Relaxed structures: NbSSe

One point defect at a time was put into a sheet of NbSSe: Nb vacancy; Se-on-Nb antisite; Se vacancy. The perfect cell has 36 atoms. Its lattice was held, and the atoms relaxed.

A neutral Nb vacancy in a sheet of NbSSe, 36-atom cell, relaxed in PBEsol (VASP):
35
Lattice="10.0834 5.8217 0 -10.0834 5.8217 0 0 0 16.2695" pbc="T T F"
Se -6.728 3.919 6.491
Se 0 3.917 6.453
Se 6.728 3.919 6.491
Se -8.371 6.774 6.453
Se -5.077 6.778 6.491
Se -1.651 6.768 6.491
Se 1.651 6.768 6.491
Se 5.077 6.778 6.491
Se 8.371 6.774 6.453
Se -3.328 3.862 6.594
Se 3.328 3.862 6.594
Se 0 9.741 6.594
Nb -3.361 7.762 8.16
Nb 3.361 7.762 8.16
Nb -1.59 4.842 8.28
Nb 1.59 4.842 8.28
Nb -8.366 4.934 8.28
Nb -5.09 4.88 8.257
Nb 5.09 4.88 8.257
Nb 8.366 4.934 8.28
Nb -6.776 7.689 8.28
Nb 0 7.706 8.257
Nb 6.776 7.689 8.28
S -3.347 3.873 9.711
S 3.347 3.873 9.711
S -4.992 6.816 9.723
S -1.726 6.823 9.723
S 1.726 6.823 9.723
S 4.992 6.816 9.723
S -3.365 9.648 9.723
S 3.365 9.648 9.723
S 0 9.719 9.711
S 0 3.917 9.776
S -8.372 6.774 9.776
S 8.372 6.774 9.776

A neutral Se-on-Nb antisite in a sheet of NbSSe, 36-atom cell, relaxed in PBEsol (VASP):
36
Lattice="10.0834 5.8217 0 -10.0834 5.8217 0 0 0 16.2695" pbc="T T F"
Se 0 4.129 6.396
Se -8.188 6.668 6.396
Se 8.188 6.668 6.396
Se -6.69 3.874 6.526
Se 6.69 3.874 6.526
Se -5.019 6.767 6.526
Se -1.67 6.824 6.526
Se 1.67 6.824 6.526
Se 5.019 6.767 6.526
Se -3.327 3.861 6.601
Se 3.327 3.861 6.601
Se 0 9.743 6.601
Se 0 1.941 7.513
Nb -3.361 7.762 8.249
Nb 3.361 7.762 8.249
Nb -8.346 4.841 8.302
Nb 8.346 4.841 8.302
Nb -5.062 4.863 8.282
Nb -1.661 4.906 8.302
Nb 1.661 4.906 8.302
Nb 5.062 4.863 8.282
Nb -6.685 7.718 8.302
Nb 0 7.738 8.282
Nb 6.685 7.718 8.302
S 0 3.922 9.701
S -8.368 6.772 9.701
S 8.368 6.772 9.701
S -3.343 3.871 9.755
S 3.343 3.871 9.755
S -4.993 6.782 9.785
S -1.697 6.839 9.785
S 1.697 6.839 9.785
S 4.993 6.782 9.785
S -3.394 9.665 9.785
S 0 9.723 9.755
S 3.394 9.665 9.785

A neutral Se vacancy in a sheet of NbSSe, 36-atom cell, relaxed in PBEsol (VASP):
35
Lattice="10.0834 5.8217 0 -10.0834 5.8217 0 0 0 16.2695" pbc="T T F"
Se -1.654 0.983 6.517
Se -6.747 3.898 6.517
Se -3.401 3.904 6.497
Se 0.002 3.852 6.517
Se 3.359 3.852 6.517
Se 6.762 3.904 6.497
Se 1.681 6.746 6.497
Se -5.068 6.805 6.517
Se -1.681 6.792 6.54
Se 5.042 6.792 6.54
Se 0.024 9.719 6.517
Nb -3.349 1.994 8.229
Nb -1.721 4.814 8.229
Nb 1.681 4.806 8.241
Nb 5.082 4.814 8.229
Nb -5.081 4.874 8.241
Nb 8.442 4.874 8.241
Nb 0.053 7.746 8.229
Nb 3.309 7.746 8.229
Nb -3.373 7.816 8.229
Nb -0.229 2.072 8.33
Nb 3.59 2.072 8.33
Nb 1.681 10.409 8.33
S 1.681 0.97 9.187
S -3.409 3.909 9.744
S 6.77 3.909 9.744
S 1.681 6.737 9.744
S -1.681 6.792 9.693
S 5.042 6.792 9.693
S -0.036 3.942 9.803
S 3.397 3.942 9.803
S -4.971 6.793 9.803
S 8.332 6.793 9.803
S -0.035 9.641 9.803
S 3.396 9.641 9.803
